IrTl2SbO8 (Cmmm)

This crystal was built from IrIn2BiO8 (Cmmm) by replacing In by Tl, then replacing Bi by Sb.

r2SCAN: meta-GGA DFT (VASP), gave the structure
PBEsol: plane-wave DFT (VASP), relaxed for itself
MACE-MPA-0: machine-learned potential, relaxed for itself
LAK: meta-GGA DFT (VASP), at the r2SCAN geometry

Computing times, on virtual CPUs of a shared Intel Xeon server
Method | k-points | One run
r2SCAN (VASP) | 6×6×5 | not given
r2SCAN (GPAW) | 6×6×5 | 12 min on 8 CPUs
PBEsol (VASP) | 6×6×5 | not given
LAK (VASP) | 6×6×5 | not given
SCAN+rVV10 (VASP) | 6×6×5 | not given
HSE06 (VASP) | 4×4×3 | not given
MACE-MPA-0 | n/a | under 1 s on 1 CPU
One run is the wall time to compute the 12-atom cell from scratch, at fixed geometry with those k-points, plus any analysis of its bands, orbitals and charges, which differs between methods.

r2SCAN tends to overstate a metal's moments. Spin-orbit coupling is left out of the properties listed below, though the crystal holds Ir, Sb and Tl. The density of states is a broadened average over interpolated bands, and can be 20% or more from the value at the Fermi level itself. The spins were started parallel, and another order may lie lower.

{"space_group": "Cmmm (No. 65)", "abc_angstrom": [6.832, 7.096, 6.454], "angles": [90, 90, 90], "sites": [["O", "4g", 0.2873, 0, 0], ["O", "4h", 0.2796, 0, 0.5], ["O", "8n", 0, 0.1738, 0.2519], ["Tl", "4l", 0, 0.5, 0.251], ["Ir", "2d", 0, 0, 0.5], ["Sb", "2a", 0, 0, 0]]}

Band gap (eV): r2SCAN gives 0.00, PBEsol gives 0.00, LAK gives 0.12
Formation energy (eV/atom): r2SCAN gives −1.003, MACE-MPA-0 gives −1.010
Spin moment per atom (μB): r2SCAN gives 0.16, PBEsol gives 0.10, LAK gives 0.17
Volume per atom (Å³): r2SCAN gives 13.04, MACE-MPA-0 gives 13.71
Bulk modulus (GPa): MACE-MPA-0 gives 113
Density of states within 0.4 eV of E_F (states/eV per atom): r2SCAN gives 0.12, PBEsol gives 0.28

It has no band gap in r2SCAN, and the states at the Fermi level are mainly Ir d and O p.

At 0 K, MACE-MPA-0 finds no imaginary vibration in a supercell of 48 atoms.